Relaxed structures: TaTi3Si4

One point defect at a time was put into TaTi3Si4: Ti-on-Si antisite (site 1 of 2); Ti vacancy (site 3 of 3). The perfect cell has 32 atoms. Its lattice was held, and the atoms relaxed.

A neutral Ti-on-Si antisite (site 1 of 2) in TaTi3Si4 (Pmmm), 32-atom cell, relaxed in PBEsol (VASP):
{"group": "Fmm2", "cell": {"a": 8.628, "b": 14.217, "c": 15.115}, "sites": [["Si", "4a", 0, 0, 0.1507], ["Si", "4a", 0, 0, 0.3956], ["Si", "4a", 0, 0, 0.903], ["Si", "8c", 0, 0.2437, 0.6507], ["Si", "8c", 0, 0.2499, 0.9001], ["Si", "16e", 0.2357, 0.1222, 0.6528], ["Si", "16e", 0.25, 0.1277, 0.398], ["Ta", "8b", 0.25, 0.25, 0.0272], ["Ta", "8d", 0.2496, 0, 0.0224], ["Ti", "4a", 0, 0, 0.6516], ["Ti", "8b", 0.25, 0.25, 0.2734], ["Ti", "8c", 0, 0.1257, 0.5196], ["Ti", "8c", 0, 0.1267, 0.7807], ["Ti", "8c", 0, 0.1272, 0.2715], ["Ti", "8c", 0, 0.1274, 0.0295], ["Ti", "8d", 0.2495, 0, 0.2788]]}

A neutral Ti vacancy (site 3 of 3) in TaTi3Si4 (Pmmm), 32-atom cell, relaxed in PBEsol (VASP):
{"group": "Fmmm", "cell": {"a": 8.628, "b": 14.217, "c": 15.115}, "sites": [["Si", "16j", 0.25, 0.25, 0.1228], ["Si", "16m", 0, 0.1195, 0.3775], ["Si", "16m", 0, 0.1271, 0.1206], ["Si", "16n", 0.2398, 0, 0.3744], ["Ta", "8c", 0, 0.25, 0.25], ["Ta", "8i", 0, 0, 0.2428], ["Ti", "4a", 0, 0, 0], ["Ti", "8h", 0, 0.2496, 0], ["Ti", "16k", 0.25, 0.1257, 0.25], ["Ti", "16o", 0.2377, 0.123, 0.5]]}
